Mg2NiCu3 (R-3m)

Mg2NiCu3 was derived from Mg2IrCu3 (R-3m) by replacing Ir by Ni.

Method
r2SCAN: meta-GGA DFT (our DFT code), gave the structure
HSE06: hybrid DFT (our DFT code), relaxed for itself

Computing times, on virtual CPUs of a shared AMD EPYC server
Method | k-points | One run
r2SCAN (our DFT code) | 10×10×10 | 44 s on 1 CPU
LAK (VASP) | 10×10×10 | not given
HSE06 (our DFT code) | 8×8×8 | 53 s on 6 CPUs
One run is the wall time to compute the 6-atom cell from scratch, at fixed geometry with those k-points, plus any analysis of its bands, orbitals and charges, which differs between methods.

The properties listed below are for a state with no moment on Ni. The plasma energy is the unscreened one, from the bands' slopes on the Fermi surface, which was sampled on a fine grid of its own, and not on the k-mesh. It is not the plasmon's energy, which is shifted by transitions between bands. Among metals that have been measured, Drude fits to optical data mostly come within 10% of such values for simple and noble metals. They are up to about 40% lower for transition metals and their compounds, and lower still for strongly correlated ones. The mean over directions is a root mean square. The resistivity is only the part that phonons cause in a perfect, ordered crystal, by the Boltzmann equation with harmonic phonons and no thermal expansion. In tests, half of 74 compounds measured 1.1 to 2 times r2SCAN's value, or 1.2 to 2.1 times PBEsol's, in part from their defects. A quarter measured more, carbides often several times as much, and a few about a third less than was computed. The mean over directions is the inverse of the mean conductivity, and is near a polycrystal's value. HSE06 tends to make a metal's bands too wide and its moments too large, so a GGA is often nearer to measurement.

Structure
The crystal is trigonal (R-3m). Its primitive cell in extended XYZ format, in Å:
6
Lattice="2.426 1.4007 4.0327 -2.426 1.4007 4.0327 0 -2.8013 4.0327" pbc="T T T"
Mg 0 0 4.512
Mg 0 0 7.586
Cu 0 -1.401 2.016
Cu 1.213 0.7 2.016
Cu -1.213 0.7 2.016
Ni 0 0 0

Properties
Formation energy (eV/atom): r2SCAN gives −0.137, HSE06 gives −0.130
Volume per atom (Å³): r2SCAN gives 13.70, HSE06 gives 14.15
Resistivity from phonons at 300 K (mean over directions), in μΩ cm: r2SCAN gives 6.75
Drude plasma energy (mean over directions), in eV: r2SCAN gives 5.34

It has no band gap in r2SCAN. It has none in HSE06 either.

Stability
At 0 K, r2SCAN finds no imaginary vibration in a supercell of 162 atoms.